Relaxed structures: Ni3Ag3Sn2

A uniaxial stress strained Ni3Ag3Sn2 along [001]. Positive strain is tensile. Indices refer to the conventional cell of the ordered crystal (Pmm2). The atoms and the rest of the lattice relaxed, so that the only stress is the imposed one.

Ni3Ag3Sn2 (Pmm2), -1.6% uniaxial strain along [001], relaxed in PBE (VASP):
{"group": "Pmm2", "cell": {"a": 4.484, "b": 5.712, "c": 5.039}, "sites": [["Ag", "1c", 0.5, 0, 0.6875], ["Ag", "2g", 0, 0.2616, 0.8504], ["Ni", "1b", 0, 0.5, 0.3299], ["Ni", "2h", 0.5, 0.2526, 0.1756], ["Sn", "1a", 0, 0, 0.3147], ["Sn", "1d", 0.5, 0.5, 0.6158]]}

Ni3Ag3Sn2 (Pmm2), -0.8% uniaxial strain along [001], relaxed in PBE (VASP):
{"group": "Pmm2", "cell": {"a": 4.47, "b": 5.696, "c": 5.08}, "sites": [["Ag", "1c", 0.5, 0, 0.6879], ["Ag", "2g", 0, 0.2616, 0.852], ["Ni", "1b", 0, 0.5, 0.3292], ["Ni", "2h", 0.5, 0.2515, 0.176], ["Sn", "1a", 0, 0, 0.315], ["Sn", "1d", 0.5, 0.5, 0.6121]]}

Ni3Ag3Sn2 (Pmm2), +0.8% uniaxial strain along [001], relaxed in PBE (VASP):
{"group": "Pmm2", "cell": {"a": 4.441, "b": 5.671, "c": 5.162}, "sites": [["Ag", "1c", 0.5, 0, 0.6886], ["Ag", "2g", 0, 0.2616, 0.8548], ["Ni", "1b", 0, 0.5, 0.3267], ["Ni", "2h", 0.5, 0.25, 0.1771], ["Sn", "1a", 0, 0, 0.3152], ["Sn", "1d", 0.5, 0.5, 0.6056]]}

Ni3Ag3Sn2 (Pmm2), +1.6% uniaxial strain along [001], relaxed in PBE (VASP):
{"group": "Pmm2", "cell": {"a": 4.427, "b": 5.66, "c": 5.203}, "sites": [["Ag", "1c", 0.5, 0, 0.6888], ["Ag", "2g", 0, 0.2615, 0.8562], ["Ni", "1b", 0, 0.5, 0.3252], ["Ni", "2h", 0.5, 0.2496, 0.1778], ["Sn", "1a", 0, 0, 0.3152], ["Sn", "1d", 0.5, 0.5, 0.6029]]}

Ni3Ag3Sn2 (Pmm2), +1.6% uniaxial strain along [001], other dimensions held, relaxed in PBE (VASP):
{"group": "Pmm2", "cell": {"a": 4.456, "b": 5.682, "c": 5.203}, "sites": [["Ag", "1c", 0.5, 0, 0.6899], ["Ag", "2g", 0, 0.2617, 0.8556], ["Ni", "1b", 0, 0.5, 0.3256], ["Ni", "2h", 0.5, 0.2486, 0.1781], ["Sn", "1a", 0, 0, 0.3147], ["Sn", "1d", 0.5, 0.5, 0.6024]]}
